Relaxed structures: ZnMoO4

In ZnMoO4, one Mo atom in 4 was replaced by Na or Zr. All runs used one cell of 24 atoms, in which the atoms and the lattice relaxed.

Na substituting for Mo in ZnMoO4 (P2/c), 1 in 4, spin-polarized, relaxed in r2SCAN (second run):
24
Lattice="-4.911 0 -5.3004 4.6007 0 -5.0139 4.7559 -5.7268 0.1433" pbc="T T T"
O 1.022 -2.334 -9.569
Mo 2.108 -3.694 -9.153
Zn -0.271 -0.933 -9.025
O 3.484 -5.018 -8.239
O 3.176 -2.245 -7.973
O 1.341 -3.611 -7.158
O 0.918 -0.825 -7.098
Zn 4.364 -4.729 -6.5
Mo 2.184 -1.827 -6.375
Zn 0.004 -4.729 -6.249
O 3.45 -0.825 -5.651
O 3.027 -3.611 -5.592
O -0.966 -0.534 -5.566
O -1.407 -3.608 -5.549
O 1.192 -2.245 -4.777
O 0.884 -5.018 -4.51
O 5.972 -5.046 -4.208
Zn -0.116 -0.923 -3.868
Mo 2.26 -3.694 -3.597
O 3.307 -5.046 -3.242
O 3.346 -2.334 -3.181
O 1.174 -3.608 -2.187
O 0.734 -0.534 -2.17
Na 2.339 -1.754 -1.218

Zr substituting for Mo in ZnMoO4 (P2/c), 1 in 4, relaxed in r2SCAN:
24
Lattice="-4.7118 0 -4.9768 4.6719 0 -4.922 4.6918 -5.7065 0.0274" pbc="T T T"
Zn -0.035 -1.061 -8.661
Mo 2.305 -3.916 -8.645
O 3.501 -5.036 -7.863
O 3.347 -2.236 -7.696
O 1.329 -3.475 -7.079
O 1.139 -0.712 -6.954
Zn 4.642 -4.724 -6.172
Mo 2.321 -1.779 -6.173
O 3.503 -0.712 -5.392
O 3.313 -3.475 -5.267
O -0.973 -0.594 -5.328
O -1.305 -3.5 -5.235
O 1.295 -2.236 -4.65
O 1.141 -5.036 -4.483
O 5.854 -4.975 -4.463
O 5.997 -2.285 -4.457
Mo 2.337 -3.916 -3.701
Zn -0.015 -0.987 -3.712
O 3.5 -4.975 -2.906
O 3.357 -2.285 -2.912
O 1.276 -3.5 -2.189
O 0.943 -0.594 -2.096
Zn 4.712 -4.724 -1.197
Zr 2.341 -1.743 -1.224

Zr substituting for Mo in ZnMoO4 (P2/c), 1 in 4, relaxed in PBEsol:
24
Lattice="-4.6957 0 -4.9642 4.6616 0 -4.9148 4.6786 -5.695 0.0247" pbc="T T T"
Mo 2.307 -3.895 -8.633
Zn -0.03 -1.047 -8.644
O 3.502 -5.023 -7.855
O 3.341 -2.239 -7.692
O 1.332 -3.468 -7.059
O 1.132 -0.718 -6.938
Zn 4.633 -4.718 -6.161
Mo 2.318 -1.793 -6.162
O 3.504 -0.718 -5.386
O 3.304 -3.468 -5.265
O -0.971 -0.594 -5.319
O -1.298 -3.491 -5.236
O 1.295 -2.239 -4.631
O 1.134 -5.023 -4.469
O 5.835 -4.963 -4.458
O 5.985 -2.28 -4.449
Mo 2.329 -3.895 -3.691
Zn -0.013 -0.981 -3.705
O 3.497 -4.963 -2.902
O 3.347 -2.28 -2.911
O 1.272 -3.491 -2.173
O 0.945 -0.594 -2.09
Zn 4.699 -4.718 -1.198
Zr 2.335 -1.742 -1.223
